Relaxed structures: W3VS4Te4

In W3VS4Te4, one Te atom in 16 (site 2 of 4) was replaced by As or Se. All runs used one cell of 48 atoms, in which the atoms and the lattice relaxed.

W3VS4Te4 (P3m1), spin-polarized, relaxed in r2SCAN+D3(BJ):
{"group": "P3m1", "cell": {"a": 3.341, "c": 26.463}, "sites": [["S", "1a", 0, 0, 0.4483], ["S", "1a", 0, 0, 0.8131], ["S", "1a", 0, 0, 0.9268], ["S", "1c", "2/3", "1/3", 0.5619], ["Te", "1a", 0, 0, 0.321], ["Te", "1c", "2/3", "1/3", 0.0515], ["Te", "1c", "2/3", "1/3", 0.1882], ["Te", "1c", "2/3", "1/3", 0.6891], ["V", "1a", 0, 0, 0.1199], ["W", "1a", 0, 0, 0.6173], ["W", "1c", "2/3", "1/3", 0.3929], ["W", "1c", "2/3", "1/3", 0.8699]]}

W3VS4Te4 (P3m1), spin-polarized, relaxed in rVV10:
{"group": "P3m1", "cell": {"a": 3.393, "c": 26.696}, "sites": [["S", "1a", 0, 0, 0.4495], ["S", "1a", 0, 0, 0.8124], ["S", "1a", 0, 0, 0.9267], ["S", "1b", "1/3", "2/3", 0.5617], ["Te", "1a", 0, 0, 0.3212], ["Te", "1b", "1/3", "2/3", 0.0502], ["Te", "1b", "1/3", "2/3", 0.1883], ["Te", "1b", "1/3", "2/3", 0.69], ["V", "1a", 0, 0, 0.1193], ["W", "1a", 0, 0, 0.6174], ["W", "1b", "1/3", "2/3", 0.3938], ["W", "1b", "1/3", "2/3", 0.8695]]}

W3VS4Te4 (P3m1), spin-polarized, relaxed in r2SCAN+rVV10:
{"group": "P3m1", "cell": {"a": 3.346, "c": 26.618}, "sites": [["S", "1a", 0, 0, 0.0736], ["S", "1a", 0, 0, 0.1868], ["S", "1a", 0, 0, 0.5518], ["S", "1c", "2/3", "1/3", 0.4377], ["Te", "1a", 0, 0, 0.6784], ["Te", "1c", "2/3", "1/3", 0.3112], ["Te", "1c", "2/3", "1/3", 0.8122], ["Te", "1c", "2/3", "1/3", 0.9483], ["V", "1a", 0, 0, 0.8802], ["W", "1a", 0, 0, 0.3826], ["W", "1c", "2/3", "1/3", 0.1303], ["W", "1c", "2/3", "1/3", 0.607]]}

As substituting for Te (site 2 of 4) in W3VS4Te4 (P3m1), 1 in 16, spin-polarized, relaxed in r2SCAN+D3(BJ):
{"group": "P3m1", "cell": {"a": 6.649, "c": 26.497}, "sites": [["As", "1a", 0, 0, 0.8164], ["S", "1a", 0, 0, 0.4387], ["S", "1c", "2/3", "1/3", 0.0731], ["S", "1c", "2/3", "1/3", 0.1871], ["S", "1c", "2/3", "1/3", 0.5521], ["S", "3d", 0.1666, 0.3333, 0.1871], ["S", "3d", 0.1667, 0.3335, 0.552], ["S", "3d", 0.1668, 0.3335, 0.0732], ["S", "3d", 0.5, 0, 0.4387], ["Te", "1a", 0, 0, 0.3112], ["Te", "1a", 0, 0, 0.95], ["Te", "1c", "2/3", "1/3", 0.6794], ["Te", "3d", 0, 0.5, 0.3112], ["Te", "3d", 0.0001, 0.5, 0.9474], ["Te", "3d", 0.001, 0.5005, 0.8095], ["Te", "3d", 0.1663, 0.3326, 0.6797], ["V", "1c", "2/3", "1/3", 0.8782], ["V", "3d", 0.1622, 0.3244, 0.8781], ["W", "1a", 0, 0, 0.1301], ["W", "1a", 0, 0, 0.6074], ["W", "1c", "2/3", "1/3", 0.3831], ["W", "3d", 0.0004, 0.5002, 0.6075], ["W", "3d", 0.1667, 0.3333, 0.3831], ["W", "3d", 0.5, 0, 0.1302]]}

As substituting for Te (site 2 of 4) in W3VS4Te4 (P3m1), 1 in 16, spin-polarized, relaxed in rVV10:
{"group": "P3m1", "cell": {"a": 6.754, "c": 26.708}, "sites": [["As", "1a", 0, 0, 0.8156], ["S", "1a", 0, 0, 0.439], ["S", "1c", "2/3", "1/3", 0.073], ["S", "1c", "2/3", "1/3", 0.1877], ["S", "1c", "2/3", "1/3", 0.5512], ["S", "3d", 0.1666, 0.3333, 0.1877], ["S", "3d", 0.1667, 0.3335, 0.5511], ["S", "3d", 0.1668, 0.3335, 0.073], ["S", "3d", 0.5, 0, 0.439], ["Te", "1a", 0, 0, 0.3104], ["Te", "1a", 0, 0, 0.9515], ["Te", "1c", "2/3", "1/3", 0.6796], ["Te", "3d", 0, 0.5, 0.3104], ["Te", "3d", 0.0003, 0.5001, 0.9479], ["Te", "3d", 0.0007, 0.5003, 0.8098], ["Te", "3d", 0.1663, 0.3326, 0.6799], ["V", "1c", "2/3", "1/3", 0.8787], ["V", "3d", 0.16, 0.3199, 0.8785], ["W", "1a", 0, 0, 0.1304], ["W", "1a", 0, 0, 0.6068], ["W", "1c", "2/3", "1/3", 0.3831], ["W", "3d", 0.0004, 0.5002, 0.607], ["W", "3d", 0.1667, 0.3333, 0.3831], ["W", "3d", 0.5, 0, 0.1304]]}

As substituting for Te (site 2 of 4) in W3VS4Te4 (P3m1), 1 in 16, spin-polarized, relaxed in r2SCAN+rVV10:
{"group": "P3m1", "cell": {"a": 6.658, "c": 26.647}, "sites": [["As", "1a", 0, 0, 0.8169], ["S", "1a", 0, 0, 0.4383], ["S", "1c", "2/3", "1/3", 0.0735], ["S", "1c", "2/3", "1/3", 0.187], ["S", "1c", "2/3", "1/3", 0.5523], ["S", "3d", 0.1666, 0.3333, 0.1869], ["S", "3d", 0.1667, 0.3334, 0.5522], ["S", "3d", 0.1668, 0.3335, 0.0735], ["S", "3d", 0.5, 0, 0.4383], ["Te", "1a", 0, 0, 0.3114], ["Te", "1a", 0, 0, 0.9498], ["Te", "1c", "2/3", "1/3", 0.679], ["Te", "3d", 0, 0.5, 0.3114], ["Te", "3d", 0.0001, 0.5, 0.9472], ["Te", "3d", 0.0011, 0.5005, 0.8099], ["Te", "3d", 0.1663, 0.3327, 0.6792], ["V", "1c", "2/3", "1/3", 0.8783], ["V", "3d", 0.1623, 0.3245, 0.8783], ["W", "1a", 0, 0, 0.1302], ["W", "1a", 0, 0, 0.6074], ["W", "1c", "2/3", "1/3", 0.383], ["W", "3d", 0.0004, 0.5002, 0.6075], ["W", "3d", 0.1667, 0.3333, 0.383], ["W", "3d", 0.5, 0, 0.1303]]}

Se substituting for Te (site 2 of 4) in W3VS4Te4 (P3m1), 1 in 16, spin-polarized, relaxed in r2SCAN+D3(BJ):
{"group": "P3m1", "cell": {"a": 6.669, "c": 26.427}, "sites": [["S", "1a", 0, 0, 0.4385], ["S", "1c", "2/3", "1/3", 0.0726], ["S", "1c", "2/3", "1/3", 0.1867], ["S", "1c", "2/3", "1/3", 0.5523], ["S", "3d", 0.1666, 0.3333, 0.1867], ["S", "3d", 0.1667, 0.3335, 0.0727], ["S", "3d", 0.1668, 0.3336, 0.5522], ["S", "3d", 0.5, 0, 0.4385], ["Se", "1a", 0, 0, 0.8198], ["Te", "1a", 0, 0, 0.3109], ["Te", "1a", 0, 0, 0.9493], ["Te", "1c", "2/3", "1/3", 0.6797], ["Te", "3d", 0, 0.5, 0.3109], ["Te", "3d", 0.0004, 0.5002, 0.947], ["Te", "3d", 0.0007, 0.5003, 0.8103], ["Te", "3d", 0.1663, 0.3325, 0.6799], ["V", "1c", "2/3", "1/3", 0.8789], ["V", "3d", 0.1639, 0.3278, 0.8784], ["W", "1a", 0, 0, 0.1297], ["W", "1a", 0, 0, 0.6076], ["W", "1c", "2/3", "1/3", 0.3829], ["W", "3d", 0.0002, 0.5001, 0.6078], ["W", "3d", 0.1667, 0.3333, 0.3829], ["W", "3d", 0.5, 0, 0.1297]]}

Se substituting for Te (site 2 of 4) in W3VS4Te4 (P3m1), 1 in 16, spin-polarized, relaxed in rVV10:
{"group": "P3m1", "cell": {"a": 6.771, "c": 26.661}, "sites": [["S", "1a", 0, 0, 0.4387], ["S", "1c", "2/3", "1/3", 0.0727], ["S", "1c", "2/3", "1/3", 0.1874], ["S", "1c", "2/3", "1/3", 0.5512], ["S", "3d", 0.1667, 0.3333, 0.1874], ["S", "3d", 0.1667, 0.3335, 0.0728], ["S", "3d", 0.1668, 0.3336, 0.5511], ["S", "3d", 0.5, 0, 0.4387], ["Se", "1a", 0, 0, 0.82], ["Te", "1a", 0, 0, 0.31], ["Te", "1a", 0, 0, 0.9504], ["Te", "1c", "2/3", "1/3", 0.6796], ["Te", "3d", 0, 0.5, 0.31], ["Te", "3d", 0.0006, 0.5003, 0.81], ["Te", "3d", 0.1662, 0.3325, 0.6798], ["Te", "3d", 0.5, 0, 0.9482], ["V", "1c", "2/3", "1/3", 0.8795], ["V", "3d", 0.164, 0.3279, 0.8789], ["W", "1a", 0, 0, 0.1301], ["W", "1a", 0, 0, 0.6067], ["W", "1c", "2/3", "1/3", 0.3828], ["W", "3d", 0.0003, 0.5001, 0.607], ["W", "3d", 0.1667, 0.3333, 0.3828], ["W", "3d", 0.5, 0, 0.1302]]}

Se substituting for Te (site 2 of 4) in W3VS4Te4 (P3m1), 1 in 16, spin-polarized, relaxed in r2SCAN+rVV10:
{"group": "P3m1", "cell": {"a": 6.678, "c": 26.582}, "sites": [["S", "1a", 0, 0, 0.4381], ["S", "1c", "2/3", "1/3", 0.073], ["S", "1c", "2/3", "1/3", 0.1865], ["S", "1c", "2/3", "1/3", 0.5525], ["S", "3d", 0.1666, 0.3333, 0.1865], ["S", "3d", 0.1667, 0.3335, 0.0731], ["S", "3d", 0.1668, 0.3336, 0.5524], ["S", "3d", 0.5, 0, 0.4381], ["Se", "1a", 0, 0, 0.8202], ["Te", "1a", 0, 0, 0.3112], ["Te", "1a", 0, 0, 0.9491], ["Te", "1c", "2/3", "1/3", 0.6793], ["Te", "3d", 0, 0.5, 0.3112], ["Te", "3d", 0.0003, 0.5002, 0.9467], ["Te", "3d", 0.0007, 0.5003, 0.8107], ["Te", "3d", 0.1663, 0.3326, 0.6794], ["V", "1c", "2/3", "1/3", 0.8789], ["V", "3d", 0.1639, 0.3278, 0.8785], ["W", "1a", 0, 0, 0.1298], ["W", "1a", 0, 0, 0.6075], ["W", "1c", "2/3", "1/3", 0.3828], ["W", "3d", 0.0002, 0.5001, 0.6078], ["W", "3d", 0.1667, 0.3333, 0.3828], ["W", "3d", 0.5, 0, 0.1298]]}
